Relaxed structures from a DFT study of Na on Ta's site in Ta3N5 (Cmcm)

They can include metastable forms and reference structures, such as a clean host or a free molecule. Learned potentials proposed many of the starting structures, and made any amorphous part.

A periodic cell (100 N, 1 Na and 59 Ta atoms, charge -2), relaxed in r2SCAN:
160
Lattice="5.8084 -5.1308 10.2984 5.8084 -5.1308 -10.2984 13.553 5.1308 0" pbc="T T T"
Ta 15.506 -1.359 -9.668
N 13.563 -1.975 -9.553
N 19.362 -0.052 -8.369
Ta 9.692 -3.057 -7.728
Ta 13.567 -3.095 -7.728
N 11.632 -2.379 -7.728
N 15.468 -2.396 -7.728
N 19.359 -0.037 -7.054
N 9.667 -4.634 -6.39
N 13.557 -4.646 -6.387
N 15.506 0.5 -6.379
N 9.713 -1.98 -5.86
N 13.562 -1.975 -5.903
N 17.409 -2.011 -5.916
N 21.32 -2.007 -5.919
Ta 9.672 -6.49 -5.796
Ta 7.724 -1.412 -5.833
Ta 11.628 -1.367 -5.761
Ta 15.504 -1.36 -5.786
N 5.807 -2.017 -5.716
Ta 19.362 -1.367 -5.737
Ta 17.427 -3.76 -4.555
Ta 9.71 -3.748 -4.552
Ta 13.571 -3.753 -4.545
Ta 15.468 1.377 -4.537
N 3.831 -3.174 -4.355
N 7.786 -3.174 -4.366
N 11.643 -3.162 -4.376
N 15.495 -3.161 -4.384
N 19.362 -3.172 -4.395
Ta 5.809 -3.579 -4.336
N 13.537 1.995 -4.348
N 19.354 -0.408 -4.009
N 9.701 -5.608 -3.947
N 13.589 -5.609 -3.943
N 7.822 -0.484 -3.911
N 11.638 -0.479 -3.918
N 15.46 -0.481 -3.93
N 11.624 -7.778 -2.574
Ta 9.612 -7.103 -2.591
Ta 13.64 -7.114 -2.582
N 9.713 -2.684 -2.568
N 13.568 -2.704 -2.574
N 17.424 -2.679 -2.591
N 21.269 -2.658 -2.602
N 5.816 -2.648 -2.585
Ta 3.801 -1.97 -2.567
Ta 7.834 -1.981 -2.574
Ta 11.651 -2.016 -2.562
Ta 15.489 -2.005 -2.581
Ta 19.34 -1.969 -2.592
N 11.616 2.453 -2.564
N 15.459 2.473 -2.553
Ta 13.531 3.165 -2.556
N 9.606 -5.607 -1.247
N 13.632 -5.615 -1.247
N 17.447 -5.61 -1.238
N 21.269 -5.612 -1.227
N 3.892 -0.477 -1.211
N 7.783 -0.477 -1.214
N 11.643 -0.49 -1.224
N 15.487 -0.482 -1.228
N 19.344 -0.455 -1.249
Ta 11.617 -8.712 -0.824
N 9.641 -8.304 -0.802
N 13.593 -8.305 -0.792
N 3.881 -3.163 -0.778
N 7.748 -3.161 -0.768
N 11.626 -3.185 -0.766
N 15.495 -3.168 -0.769
N 19.346 -3.139 -0.807
N 9.687 1.97 -0.771
N 13.553 1.963 -0.757
Ta 9.683 -3.791 -0.618
Ta 13.564 -3.797 -0.622
Ta 17.424 -3.763 -0.63
Ta 21.276 -3.756 -0.62
Ta 5.811 -3.745 -0.587
Ta 7.762 1.378 -0.612
Ta 11.62 1.372 -0.601
Ta 15.493 1.376 -0.599
N 11.615 -7.147 0.555
Ta 17.438 -6.498 0.606
Ta 3.864 -1.358 0.638
Ta 7.76 -1.368 0.623
Ta 11.621 -1.382 0.609
Ta 15.491 -1.379 0.606
Ta 19.36 -1.371 0.596
Ta 13.555 3.773 0.596
N 15.521 -7.111 0.702
Ta 9.701 -6.542 0.672
Ta 13.532 -6.543 0.675
N 17.427 -1.981 0.75
N 21.266 -1.98 0.697
N 5.819 -1.966 0.755
N 9.688 -1.978 0.76
N 13.559 -1.974 0.764
N 11.601 3.122 0.761
N 15.513 3.126 0.762
N 9.724 -4.66 1.219
N 13.515 -4.66 1.218
N 5.809 -4.644 1.22
N 17.444 -4.644 1.218
N 21.315 -4.629 1.223
N 3.861 0.497 1.232
N 7.747 0.485 1.23
N 11.566 0.457 1.22
N 15.543 0.459 1.22
Na 11.614 -8.18 2.565
N 9.528 -7.337 2.57
N 13.702 -7.343 2.57
Ta 5.806 -3.099 2.569
Ta 9.693 -3.127 2.57
Ta 13.55 -3.128 2.57
Ta 17.426 -3.111 2.571
Ta 21.29 -3.061 2.571
N 15.497 -2.455 2.571
N 3.904 -2.403 2.571
N 7.756 -2.433 2.57
N 11.622 -2.445 2.571
N 19.354 -2.377 2.571
Ta 11.634 1.995 2.571
Ta 15.469 1.998 2.571
N 13.555 2.425 2.572
N 9.725 -4.66 3.921
N 13.517 -4.66 3.923
N 5.81 -4.644 3.921
N 17.445 -4.643 3.925
N 11.568 0.456 3.922
N 15.541 0.459 3.922
N 5.819 -1.964 4.385
N 9.687 -1.98 4.38
N 13.559 -1.975 4.378
N 17.427 -1.98 4.393
N 21.266 -1.98 4.445
Ta 9.702 -6.541 4.468
Ta 7.759 -1.367 4.519
Ta 11.62 -1.383 4.532
Ta 15.491 -1.379 4.537
Ta 19.36 -1.372 4.549
Ta 5.813 -3.746 5.725
Ta 15.496 1.374 5.742
Ta 9.684 -3.792 5.758
Ta 13.565 -3.796 5.763
Ta 17.426 -3.762 5.771
N 3.883 -3.163 5.92
N 7.748 -3.161 5.91
N 11.627 -3.186 5.908
N 15.496 -3.168 5.911
N 9.607 -5.607 6.387
N 11.639 -0.491 6.366
N 15.489 -0.483 6.37
N 19.346 -0.453 6.392
N 9.713 -2.684 7.709
N 13.567 -2.704 7.716
Ta 11.65 -2.016 7.704
Ta 15.489 -2.006 7.724
N 19.353 -0.408 9.155
N 11.642 -3.163 9.517
Ta 9.709 -3.748 9.692

A periodic cell (100 N, 1 Na and 59 Ta atoms, charge -1, atomic moments summing to 0.7 μB), relaxed in r2SCAN:
160
Lattice="5.8084 -5.1308 10.2984 5.8084 -5.1308 -10.2984 13.553 5.1308 0" pbc="T T T"
Ta 15.48 -1.346 -9.692
N 13.553 -1.962 -9.541
N 5.808 -4.741 -9.16
Ta 9.682 -3.057 -7.713
Ta 13.534 -3.104 -7.724
N 11.623 -2.382 -7.72
N 15.465 -2.441 -7.742
Na 5.831 -3.27 -7.595
N 9.674 -4.637 -6.381
N 13.538 -4.646 -6.384
N 15.529 0.49 -6.372
N 17.387 -2.005 -5.952
N 21.344 -1.999 -5.962
Ta 19.362 -1.593 -5.988
N 5.809 -4.864 -5.903
N 13.56 -1.968 -5.906
Ta 9.694 -6.475 -5.776
N 9.715 -1.994 -5.843
Ta 7.731 -1.385 -5.824
Ta 15.483 -1.351 -5.769
N 5.813 -1.907 -5.668
Ta 11.617 -1.37 -5.749
Ta 17.4 -3.757 -4.562
Ta 9.694 -3.753 -4.522
Ta 13.552 -3.77 -4.54
Ta 5.812 -3.603 -4.501
Ta 15.478 1.379 -4.515
N 11.639 -3.167 -4.374
N 15.497 -3.18 -4.393
N 19.365 -3.02 -4.444
N 13.533 1.962 -4.392
N 3.842 -3.143 -4.339
N 7.781 -3.145 -4.341
N 9.695 -5.633 -3.945
N 13.55 -5.616 -3.94
N 7.852 -0.455 -3.899
N 11.631 -0.48 -3.914
N 15.486 -0.5 -3.928
N 19.366 -0.2 -3.098
N 11.615 -7.805 -2.622
Ta 9.704 -7.159 -2.558
Ta 13.553 -7.142 -2.556
N 17.431 -2.763 -2.58
N 21.298 -2.767 -2.579
N 9.715 -2.706 -2.571
N 13.573 -2.701 -2.58
Ta 19.367 -2.147 -2.55
Ta 3.854 -1.969 -2.579
Ta 7.793 -1.97 -2.582
Ta 11.634 -2.028 -2.567
Ta 15.485 -2.039 -2.581
N 11.595 2.432 -2.576
N 15.469 2.418 -2.569
N 5.818 -2.522 -2.519
Ta 13.538 3.108 -2.547
N 19.369 -0.238 -1.731
N 9.626 -5.624 -1.249
N 13.607 -5.615 -1.249
N 17.455 -5.595 -1.233
N 21.253 -5.591 -1.224
N 3.859 -0.461 -1.201
N 7.792 -0.458 -1.203
N 11.617 -0.493 -1.231
N 15.503 -0.499 -1.239
N 9.684 -8.301 -0.761
N 13.555 -8.288 -0.765
N 3.855 -3.156 -0.776
N 11.63 -3.176 -0.759
N 15.491 -3.17 -0.758
N 7.78 -3.139 -0.761
N 13.541 1.927 -0.783
N 9.674 1.984 -0.773
N 19.35 -3.043 -0.69
Ta 15.493 1.366 -0.653
Ta 9.689 -3.804 -0.631
Ta 13.557 -3.812 -0.617
Ta 17.403 -3.76 -0.602
Ta 21.329 -3.736 -0.588
Ta 5.818 -3.562 -0.577
Ta 7.745 1.392 -0.613
Ta 11.6 1.364 -0.64
Ta 11.626 -8.91 -0.51
N 11.624 -7.032 0.613
Ta 17.419 -6.502 0.609
Ta 11.623 -1.386 0.602
Ta 15.475 -1.378 0.598
Ta 3.851 -1.325 0.615
Ta 7.789 -1.349 0.619
Ta 13.545 3.749 0.567
N 15.518 -7.122 0.717
Ta 9.749 -6.529 0.694
Ta 13.506 -6.54 0.697
N 5.816 -1.958 0.733
N 21.297 -1.977 0.733
N 11.597 3.144 0.744
N 15.497 3.147 0.747
N 9.692 -1.955 0.77
N 13.555 -1.956 0.77
N 17.401 -1.966 0.772
Ta 19.369 -1.495 0.821
N 5.82 -4.689 1.071
N 9.723 -4.637 1.217
N 13.534 -4.64 1.22
N 17.406 -4.648 1.23
N 21.343 -4.64 1.239
N 3.849 0.499 1.246
N 7.732 0.495 1.234
N 11.575 0.468 1.208
N 15.506 0.468 1.205
N 3.907 -2.478 2.535
Ta 11.54 1.985 2.521
Ta 15.565 1.979 2.52
N 13.55 2.639 2.524
N 9.575 -7.369 2.6
N 13.693 -7.341 2.595
Ta 5.828 -3.163 2.591
Ta 9.686 -3.125 2.57
Ta 13.528 -3.125 2.572
Ta 17.352 -3.13 2.594
Ta 21.363 -3.08 2.603
N 7.743 -2.456 2.557
N 15.473 -2.456 2.58
N 11.615 -2.43 2.575
N 19.355 -2.409 2.567
N 5.826 -4.67 3.888
N 9.711 -4.639 3.93
N 13.521 -4.637 3.933
N 17.395 -4.648 3.928
N 11.599 0.471 3.907
N 15.51 0.471 3.909
N 5.811 -1.985 4.349
N 9.679 -1.952 4.375
N 13.552 -1.95 4.376
N 17.42 -1.972 4.379
N 21.265 -1.995 4.437
Ta 9.706 -6.513 4.485
Ta 7.756 -1.369 4.528
Ta 11.618 -1.375 4.527
Ta 15.475 -1.37 4.541
Ta 19.357 -1.378 4.59
Ta 15.532 1.385 5.74
Ta 9.675 -3.772 5.772
Ta 13.561 -3.777 5.772
Ta 17.419 -3.763 5.779
Ta 5.823 -3.742 5.769
N 3.876 -3.18 5.893
N 7.748 -3.151 5.89
N 11.619 -3.16 5.91
N 15.487 -3.139 5.91
N 9.583 -5.586 6.394
N 11.648 -0.468 6.367
N 15.464 -0.459 6.37
N 19.353 -0.469 6.359
N 9.683 -2.687 7.724
N 13.553 -2.681 7.723
Ta 11.62 -2.013 7.712
Ta 15.471 -1.998 7.723
N 19.359 -0.495 9.004
N 11.627 -3.15 9.518
Ta 9.678 -3.724 9.693

A periodic cell (100 N and 60 Ta atoms), relaxed in r2SCAN:
160
Lattice="5.8084 -5.1308 10.2984 5.8084 -5.1308 -10.2984 13.553 5.1308 0" pbc="T T T"
Ta 15.487 -1.366 -9.678
N 13.551 -1.966 -9.537
N 5.808 -4.642 -9.065
Ta 9.678 -3.106 -7.721
Ta 13.55 -3.108 -7.721
N 11.617 -2.423 -7.722
N 15.486 -2.424 -7.722
N 5.799 -4.649 -6.355
N 9.681 -4.642 -6.373
N 13.554 -4.643 -6.373
N 15.487 0.489 -6.373
N 9.678 -1.963 -5.909
N 13.55 -1.964 -5.909
N 17.423 -1.966 -5.909
N 21.3 -1.967 -5.912
Ta 9.685 -6.494 -5.766
Ta 7.74 -1.361 -5.763
Ta 11.614 -1.363 -5.764
Ta 15.483 -1.363 -5.765
Ta 19.362 -1.38 -5.78
Ta 9.683 -3.757 -4.53
Ta 13.554 -3.757 -4.53
Ta 17.425 -3.757 -4.528
Ta 5.812 -3.748 -4.518
Ta 15.489 1.374 -4.528
N 3.869 -3.154 -4.381
N 11.618 -3.154 -4.387
N 15.49 -3.155 -4.391
N 19.361 -3.151 -4.393
N 7.751 -3.149 -4.382
N 13.551 1.979 -4.389
N 9.684 -5.609 -3.923
N 13.554 -5.608 -3.921
N 7.743 -0.477 -3.921
N 11.62 -0.477 -3.922
N 15.485 -0.478 -3.923
N 19.396 -0.473 -3.895
N 11.615 -7.829 -2.57
Ta 9.682 -7.143 -2.571
Ta 13.553 -7.144 -2.571
N 5.808 -2.682 -2.555
N 9.683 -2.691 -2.571
N 13.555 -2.698 -2.573
N 17.422 -2.699 -2.579
N 21.3 -2.699 -2.579
Ta 3.872 -2.008 -2.572
Ta 7.75 -2.009 -2.57
Ta 11.62 -2.013 -2.572
Ta 15.491 -2.012 -2.571
Ta 19.363 -2.019 -2.572
N 11.616 2.435 -2.574
N 15.487 2.441 -2.575
Ta 13.553 3.12 -2.574
N 9.68 -5.61 -1.225
N 13.552 -5.61 -1.223
N 17.423 -5.611 -1.224
N 21.298 -5.611 -1.224
N 3.865 -0.474 -1.222
N 7.752 -0.476 -1.222
N 11.617 -0.477 -1.224
N 15.49 -0.476 -1.224
N 19.328 -0.469 -1.231
N 9.676 -8.286 -0.757
N 13.55 -8.286 -0.757
N 3.868 -3.152 -0.757
N 7.747 -3.159 -0.759
N 11.619 -3.156 -0.759
N 15.492 -3.155 -0.757
N 19.362 -3.168 -0.776
N 9.679 1.977 -0.758
N 13.552 1.977 -0.758
Ta 11.615 -8.887 -0.616
Ta 9.682 -3.759 -0.617
Ta 13.554 -3.759 -0.615
Ta 17.428 -3.761 -0.617
Ta 21.294 -3.762 -0.615
Ta 5.806 -3.742 -0.626
Ta 7.743 1.375 -0.618
Ta 11.615 1.374 -0.616
Ta 15.488 1.375 -0.615
Ta 9.679 -6.495 0.622
Ta 13.549 -6.494 0.622
Ta 17.423 -6.496 0.62
Ta 3.871 -1.363 0.622
Ta 7.744 -1.363 0.62
Ta 11.615 -1.365 0.619
Ta 15.488 -1.366 0.621
Ta 19.357 -1.36 0.61
Ta 13.552 3.768 0.624
N 11.614 -7.098 0.767
N 15.486 -7.094 0.764
N 5.808 -1.967 0.755
N 9.68 -1.965 0.761
N 13.552 -1.966 0.76
N 17.425 -1.968 0.764
N 21.293 -1.966 0.76
N 11.615 3.167 0.763
N 15.488 3.169 0.764
N 5.816 -4.648 1.232
N 9.679 -4.642 1.226
N 13.55 -4.642 1.228
N 17.429 -4.644 1.226
N 21.291 -4.643 1.226
N 3.873 0.489 1.228
N 7.742 0.488 1.228
N 11.615 0.489 1.227
N 15.491 0.489 1.225
Ta 11.614 -8.241 2.584
N 9.679 -7.554 2.575
N 13.55 -7.558 2.576
Ta 5.809 -3.105 2.57
Ta 9.677 -3.107 2.577
Ta 13.548 -3.107 2.577
Ta 17.421 -3.111 2.577
Ta 21.293 -3.109 2.575
N 3.875 -2.424 2.574
N 7.744 -2.422 2.574
N 11.615 -2.425 2.575
N 15.486 -2.421 2.574
N 19.359 -2.427 2.581
Ta 11.612 2.022 2.576
Ta 15.49 2.023 2.575
N 13.553 2.703 2.577
N 5.808 -4.639 3.924
N 9.678 -4.641 3.924
N 13.551 -4.64 3.924
N 17.42 -4.642 3.925
N 11.612 0.487 3.922
N 15.493 0.488 3.921
N 11.616 -7.088 4.385
N 5.809 -1.962 4.389
N 9.68 -1.966 4.39
N 13.55 -1.965 4.39
N 17.422 -1.964 4.39
N 21.299 -1.964 4.391
Ta 9.681 -6.493 4.533
Ta 7.744 -1.362 4.535
Ta 11.615 -1.362 4.535
Ta 15.486 -1.362 4.533
Ta 19.359 -1.364 4.533
Ta 5.809 -3.758 5.766
Ta 9.681 -3.758 5.769
Ta 13.553 -3.758 5.768
Ta 17.424 -3.757 5.77
Ta 15.491 1.372 5.769
N 3.872 -3.155 5.907
N 7.744 -3.154 5.911
N 11.616 -3.157 5.913
N 15.488 -3.156 5.912
N 9.679 -5.608 6.376
N 11.618 -0.479 6.377
N 15.487 -0.479 6.376
N 19.36 -0.476 6.377
N 9.678 -2.696 7.726
N 13.552 -2.697 7.727
Ta 11.617 -2.015 7.726
Ta 15.49 -2.014 7.726
N 19.358 -0.477 9.078
N 11.614 -3.156 9.54
Ta 9.678 -3.757 9.683

A periodic cell (100 N, 1 Na and 59 Ta atoms), relaxed in r2SCAN:
160
Lattice="5.8084 -5.1308 10.2984 5.8084 -5.1308 -10.2984 13.553 5.1308 0" pbc="T T T"
Ta 15.487 -1.353 -9.679
N 5.812 -4.863 -9.583
N 13.564 -1.967 -9.544
Ta 9.684 -3.055 -7.738
Ta 13.536 -3.099 -7.73
N 11.624 -2.379 -7.729
N 15.467 -2.436 -7.705
N 9.642 -4.627 -6.401
N 13.554 -4.631 -6.389
N 15.541 0.489 -6.391
N 5.8 -4.738 -6.301
N 9.71 -1.999 -5.864
N 13.551 -1.969 -5.907
N 17.402 -1.987 -5.891
N 21.301 -1.985 -5.89
Ta 9.637 -6.438 -5.776
N 5.815 -1.903 -5.766
Ta 7.698 -1.409 -5.843
Ta 11.608 -1.377 -5.759
Ta 15.477 -1.352 -5.757
Ta 19.348 -1.382 -5.71
Ta 5.817 -3.78 -4.645
Ta 15.527 1.39 -4.577
Ta 17.404 -3.767 -4.507
Ta 9.675 -3.72 -4.536
Ta 13.554 -3.736 -4.532
N 3.876 -3.174 -4.388
N 7.743 -3.158 -4.385
N 11.627 -3.151 -4.369
N 19.344 -3.207 -4.36
N 15.481 -3.14 -4.378
N 9.655 -5.598 -3.955
N 13.61 -5.593 -3.952
N 7.8 -0.486 -3.899
N 11.651 -0.464 -3.916
N 15.438 -0.456 -3.926
N 19.36 -0.492 -3.863
N 11.626 -7.648 -2.623
Ta 9.652 -7.098 -2.568
Ta 13.609 -7.098 -2.564
N 9.683 -2.695 -2.576
N 13.551 -2.685 -2.575
N 17.399 -2.697 -2.572
N 21.269 -2.71 -2.58
Ta 3.904 -2.034 -2.592
Ta 7.744 -2.012 -2.594
Ta 11.62 -2.011 -2.562
Ta 15.471 -1.994 -2.576
Ta 19.343 -2.019 -2.607
N 11.627 2.38 -2.569
N 15.487 2.379 -2.57
Ta 13.561 2.923 -2.599
N 5.809 -2.675 -2.523
N 9.58 -5.587 -1.241
N 13.662 -5.585 -1.247
N 17.442 -5.61 -1.236
N 21.294 -5.632 -1.224
N 3.885 -0.505 -1.206
N 7.745 -0.487 -1.209
N 11.648 -0.469 -1.217
N 15.459 -0.458 -1.221
N 19.348 -0.468 -1.211
N 9.647 -8.284 -0.818
N 13.596 -8.284 -0.815
N 11.616 -3.158 -0.76
N 19.337 -3.167 -0.757
N 15.482 -3.134 -0.761
N 9.69 1.95 -0.756
N 3.876 -3.179 -0.746
N 7.746 -3.15 -0.74
N 13.558 2.096 -0.699
Ta 11.623 -8.636 -0.603
Ta 9.671 -3.767 -0.627
Ta 13.558 -3.773 -0.626
Ta 17.411 -3.763 -0.635
Ta 21.281 -3.756 -0.64
Ta 5.823 -3.742 -0.628
Ta 7.745 1.359 -0.609
Ta 11.587 1.365 -0.573
Ta 15.537 1.378 -0.575
N 11.622 -7.008 0.546
Ta 17.431 -6.501 0.597
Ta 7.758 -1.369 0.621
Ta 11.617 -1.381 0.625
Ta 15.473 -1.375 0.606
Ta 19.352 -1.38 0.551
Ta 3.884 -1.342 0.627
N 15.527 -7.123 0.688
Ta 9.68 -6.494 0.674
Ta 13.566 -6.498 0.687
N 21.265 -1.992 0.706
N 5.811 -1.989 0.798
N 9.677 -1.957 0.776
N 13.55 -1.952 0.775
N 17.417 -1.972 0.768
N 11.582 3.126 0.803
N 15.537 3.132 0.815
Ta 13.555 3.54 0.84
N 17.392 -4.65 1.218
N 9.695 -4.634 1.223
N 13.537 -4.63 1.219
N 21.337 -4.642 1.218
N 3.876 0.495 1.23
N 7.729 0.485 1.234
N 11.592 0.469 1.245
N 15.518 0.469 1.244
N 5.824 -4.673 1.266
Na 11.641 -8.398 2.446
N 9.573 -7.371 2.547
Ta 5.827 -3.172 2.536
Ta 17.346 -3.135 2.546
Ta 21.366 -3.088 2.539
N 13.697 -7.337 2.554
Ta 9.684 -3.124 2.585
Ta 13.526 -3.121 2.584
N 3.908 -2.481 2.62
N 7.74 -2.456 2.598
N 15.472 -2.455 2.569
N 11.613 -2.427 2.577
N 19.355 -2.422 2.563
Ta 11.544 1.986 2.633
Ta 15.563 1.976 2.632
N 13.552 2.641 2.631
N 17.398 -4.652 3.916
N 9.731 -4.637 3.932
N 13.532 -4.64 3.929
N 11.578 0.469 3.942
N 15.496 0.467 3.946
N 5.818 -4.685 4.106
Ta 19.369 -1.503 4.291
N 9.695 -1.956 4.385
N 13.556 -1.956 4.382
N 17.403 -1.964 4.371
N 21.294 -1.973 4.413
N 5.814 -1.926 4.413
Ta 9.749 -6.528 4.455
Ta 11.627 -1.383 4.549
Ta 7.809 -1.331 4.52
Ta 15.476 -1.379 4.55
Ta 17.4 -3.768 5.737
Ta 5.818 -3.469 5.678
Ta 9.697 -3.808 5.782
Ta 13.559 -3.814 5.766
N 19.351 -3.04 5.829
Ta 15.486 1.36 5.804
N 3.854 -3.183 5.939
N 7.782 -3.163 5.921
N 11.635 -3.176 5.909
N 15.495 -3.172 5.908
N 9.631 -5.628 6.398
N 11.615 -0.492 6.381
N 15.505 -0.503 6.39
N 19.369 -0.211 6.964
N 9.721 -2.703 7.719
N 13.574 -2.701 7.729
Ta 11.636 -2.027 7.715
Ta 15.479 -2.045 7.731
N 19.372 -0.19 8.225
N 11.643 -3.167 9.524
Ta 9.704 -3.756 9.668

A periodic cell (50 N, 1 Na and 29 Ta atoms), relaxed in r2SCAN:
80
Lattice="0 -10.2616 0 0 0 10.2984 -9.6807 -5.1308 0" pbc="T T T"
N -9.659 -12.18 0.602
Ta -3.861 -11.625 0.592
Ta -5.764 -6.494 0.593
N -5.763 -12.265 0.704
Ta -7.714 -11.672 0.693
N -3.868 -7.141 0.693
Ta -1.912 -6.538 0.699
N -9.656 -15.137 0.787
N -7.679 -7.139 0.776
Ta -9.652 -6.732 0.773
N -1.95 -2.002 0.778
N -7.68 -9.798 1.229
N -3.848 -9.789 1.216
N -5.798 -4.658 1.213
N -1.949 -4.665 1.228
Na -9.665 -13.706 2.569
N -7.617 -12.543 2.565
Ta -7.593 -8.286 2.564
Ta -3.828 -8.245 2.567
N -9.654 -7.623 2.566
N -5.745 -7.564 2.565
N -2.032 -7.403 2.566
Ta -5.821 -3.114 2.565
Ta -2.05 -3.15 2.563
N -3.889 -2.444 2.564
N -7.683 -9.799 3.902
N -3.844 -9.79 3.917
N -5.795 -4.659 3.921
N -1.936 -4.663 3.905
N -9.652 -15.141 4.356
N -5.764 -12.265 4.425
Ta -7.716 -11.673 4.438
N -7.681 -7.141 4.354
N -3.87 -7.139 4.435
Ta -9.654 -6.735 4.364
Ta -1.913 -6.535 4.434
N -1.951 -2.002 4.353
N -9.661 -12.183 4.529
Ta -3.862 -11.627 4.541
Ta -5.768 -6.495 4.541
Ta -9.665 -13.78 5.696
Ta -7.672 -8.939 5.74
Ta -1.965 -3.806 5.742
Ta -3.852 -8.897 5.758
Ta -5.792 -3.768 5.765
N -7.691 -13.422 5.93
N -5.789 -8.317 5.919
N -1.942 -8.298 5.939
N -9.654 -8.234 5.85
N -3.845 -3.188 5.914
N -3.834 -10.764 6.37
N -7.67 -10.739 6.361
N -5.804 -5.632 6.372
N -1.977 -5.606 6.362
N -9.657 -5.365 7.087
N -5.758 -12.963 7.716
N -9.656 -12.8 7.716
Ta -7.692 -12.238 7.716
N -7.723 -7.892 7.715
N -3.872 -7.835 7.716
Ta -9.647 -7.375 7.715
Ta -5.767 -7.174 7.715
Ta -1.925 -7.104 7.717
N -1.907 -2.743 7.714
Ta -3.848 -2.04 7.716
N -9.63 -5.368 8.35
N -3.832 -10.764 9.058
N -7.664 -10.738 9.067
N -5.797 -5.632 9.056
N -1.967 -5.606 9.069
N -7.692 -13.423 9.502
N -5.79 -8.316 9.514
N -1.942 -8.302 9.493
N -3.845 -3.19 9.518
N -9.655 -8.23 9.58
Ta -9.665 -13.782 9.74
Ta -7.674 -8.937 9.687
Ta -3.854 -8.897 9.669
Ta -5.793 -3.77 9.663
Ta -1.967 -3.805 9.689

A periodic cell (100 N, 1 Na and 59 Ta atoms), relaxed in r2SCAN:
160
Lattice="5.8084 -5.1308 10.2984 5.8084 -5.1308 -10.2984 13.553 5.1308 0" pbc="T T T"
Ta 15.478 -1.353 -9.69
N 13.551 -1.969 -9.54
N 5.797 -4.74 -9.148
Ta 9.684 -3.056 -7.71
Ta 13.536 -3.101 -7.717
N 11.624 -2.38 -7.718
N 15.466 -2.437 -7.742
Na 5.833 -3.271 -7.595
N 9.683 -4.637 -6.379
N 13.537 -4.647 -6.383
N 15.529 0.487 -6.365
N 17.39 -2.006 -5.952
N 21.344 -1.999 -5.964
Ta 19.363 -1.593 -5.99
N 5.813 -4.865 -5.865
N 13.563 -1.968 -5.903
Ta 9.692 -6.475 -5.776
N 9.717 -1.994 -5.837
Ta 7.757 -1.368 -5.836
Ta 15.487 -1.355 -5.768
N 5.814 -1.879 -5.696
Ta 11.621 -1.371 -5.745
Ta 17.397 -3.766 -4.576
Ta 9.704 -3.757 -4.519
Ta 13.554 -3.773 -4.539
Ta 5.814 -3.506 -4.547
Ta 15.473 1.374 -4.509
N 11.643 -3.168 -4.373
N 15.499 -3.182 -4.392
N 19.367 -3.034 -4.448
N 13.53 1.963 -4.39
N 3.839 -3.154 -4.332
N 7.787 -3.154 -4.334
N 9.692 -5.636 -3.943
N 13.552 -5.618 -3.94
N 7.854 -0.455 -3.903
N 11.632 -0.48 -3.912
N 15.487 -0.503 -3.924
N 19.362 -0.19 -3.075
N 11.617 -7.805 -2.627
Ta 9.712 -7.166 -2.557
Ta 13.553 -7.143 -2.554
N 17.436 -2.752 -2.579
N 21.295 -2.752 -2.578
N 9.721 -2.704 -2.57
N 13.574 -2.703 -2.579
Ta 3.843 -1.967 -2.582
Ta 7.802 -1.968 -2.585
Ta 11.636 -2.028 -2.565
Ta 15.479 -2.046 -2.58
N 11.592 2.433 -2.576
N 15.462 2.419 -2.569
N 5.818 -2.519 -2.526
Ta 19.369 -2.209 -2.548
Ta 13.536 3.112 -2.539
N 19.376 -0.211 -1.815
N 9.631 -5.629 -1.249
N 13.609 -5.618 -1.249
N 17.459 -5.596 -1.232
N 21.244 -5.588 -1.223
N 3.847 -0.469 -1.193
N 7.803 -0.464 -1.196
N 11.617 -0.494 -1.23
N 15.503 -0.504 -1.239
N 9.683 -8.304 -0.76
N 13.552 -8.29 -0.764
N 3.854 -3.184 -0.789
N 7.784 -3.162 -0.771
N 11.636 -3.176 -0.759
N 15.495 -3.173 -0.758
N 13.535 1.922 -0.788
N 9.672 1.99 -0.77
N 19.351 -3.04 -0.677
Ta 15.484 1.359 -0.655
Ta 9.698 -3.809 -0.633
Ta 13.559 -3.816 -0.616
Ta 17.399 -3.769 -0.587
Ta 21.334 -3.742 -0.57
Ta 7.745 1.393 -0.617
Ta 11.596 1.363 -0.641
Ta 11.625 -8.911 -0.505
Ta 5.819 -3.468 -0.528
N 11.625 -7.034 0.614
Ta 17.417 -6.509 0.612
Ta 11.629 -1.384 0.601
Ta 15.477 -1.38 0.601
Ta 3.83 -1.309 0.629
Ta 7.809 -1.333 0.63
Ta 13.539 3.748 0.561
N 15.519 -7.131 0.715
Ta 9.75 -6.528 0.694
Ta 13.507 -6.541 0.694
N 21.295 -1.973 0.738
N 5.815 -1.929 0.738
N 11.594 3.142 0.742
N 15.494 3.145 0.741
N 9.696 -1.957 0.765
N 13.556 -1.957 0.768
N 17.404 -1.964 0.778
Ta 19.37 -1.504 0.861
N 5.819 -4.685 1.044
N 17.397 -4.653 1.234
N 9.731 -4.637 1.217
N 13.532 -4.64 1.221
N 21.349 -4.643 1.242
N 7.745 0.498 1.24
N 11.578 0.468 1.208
N 15.496 0.466 1.203
N 3.836 0.503 1.252
N 3.908 -2.482 2.531
Ta 11.543 1.986 2.517
Ta 15.562 1.976 2.518
N 13.551 2.64 2.518
N 9.575 -7.372 2.602
N 13.695 -7.34 2.595
Ta 5.828 -3.174 2.615
Ta 9.684 -3.124 2.565
Ta 13.526 -3.123 2.566
Ta 17.346 -3.137 2.604
Ta 21.368 -3.089 2.611
N 7.74 -2.457 2.552
N 15.472 -2.455 2.581
N 11.613 -2.428 2.574
N 19.356 -2.425 2.588
N 5.826 -4.676 3.885
N 17.392 -4.651 3.933
N 9.694 -4.634 3.926
N 13.537 -4.631 3.93
N 11.592 0.468 3.905
N 15.517 0.468 3.907
N 5.811 -1.989 4.352
N 9.677 -1.958 4.375
N 13.55 -1.954 4.375
N 17.417 -1.974 4.382
N 21.266 -1.993 4.442
Ta 9.681 -6.495 4.475
Ta 7.757 -1.37 4.529
Ta 11.617 -1.382 4.524
Ta 15.473 -1.375 4.544
Ta 19.352 -1.383 4.6
Ta 15.537 1.377 5.726
Ta 9.672 -3.769 5.777
Ta 13.56 -3.774 5.776
Ta 17.413 -3.763 5.785
Ta 5.824 -3.744 5.776
N 3.876 -3.18 5.895
N 7.747 -3.151 5.891
N 11.617 -3.16 5.909
N 15.482 -3.135 5.911
N 9.583 -5.588 6.391
N 11.649 -0.47 6.367
N 15.459 -0.458 6.372
N 19.349 -0.47 6.361
N 9.683 -2.695 7.726
N 13.552 -2.685 7.725
Ta 11.62 -2.012 7.712
Ta 15.473 -1.995 7.726
N 19.362 -0.491 9.011
N 11.627 -3.152 9.519
Ta 9.674 -3.722 9.687
